Tetragonal Hf4AgPd3Cu4 from first principles

Hf4AgPd3Cu4 was modelled from HfPdCu (P4/mmm) by replacing 25% of the Pd by Ag in an ordered pattern.

Method
PBEsol: plane-wave DFT, gave the structure
HSE06: hybrid DFT, relaxed for itself
MACE-MPA-0: machine-learned potential, relaxed for itself

Computing times, on virtual CPUs of a shared AMD EPYC server
Method | k-points | One run
PBEsol | 7×7×7 | 1.8 min on 1 CPU
r2SCAN | 7×7×7 | 1.7 min on 1 CPU
HSE06 | 7×7×7 | 88 s on 16 CPUs
MACE-MPA-0 | n/a | under 1 s on 1 CPU
One run is the wall time to compute the 12-atom cell from scratch, at fixed geometry with those k-points, plus any analysis of its bands, orbitals and charges, which differs between methods.

HSE06 tends to make a metal's bands too wide and its moments too large, so a GGA is often nearer to measurement. The density of states is a broadened average over interpolated bands, and can be 20% or more from the value at the Fermi level itself.

Structure
The crystal is tetragonal, I4mm (No. 107), with a = 4.749 Å, c = 16.795 Å. Its sites are Cu 4b (0, 1/2, 0.0808), 4b (0, 1/2, 0.4188); Ag 2a (0, 0, 0.1596); Pd 2a (0, 0, 0.6644), 2a (0, 0, 0.3360), 2a (0, 0, 0.8378); Hf 2a (0, 0, 0.9971), 2a (0, 0, 0.5007), 4b (0, 1/2, 0.2526).

Properties
Property | PBEsol | HSE06 | MACE-MPA-0
Formation energy (eV/atom) | −0.429 | −0.473 | −0.418
Volume per atom (Å³) | 15.78 | 16.29 | 16.50
Bulk modulus (GPa) | 163 | n/a | 138
Density of states within 0.4 eV of E_F (states/eV per atom) | 0.42 | 0.32 | n/a
Shear modulus (GPa) | 54 | n/a | 55
Debye temperature from elasticity (K) | 281 | n/a | 284

It has no band gap in PBEsol, and the states at the Fermi level are mainly Hf d. It has none in HSE06 either.

Stability
At 0 K, PBEsol finds no imaginary vibration at the zone centre. Its PBEsol energy of mixing from HfPdCu and HfAgCu in the P4/mmm structure is −15 meV/atom.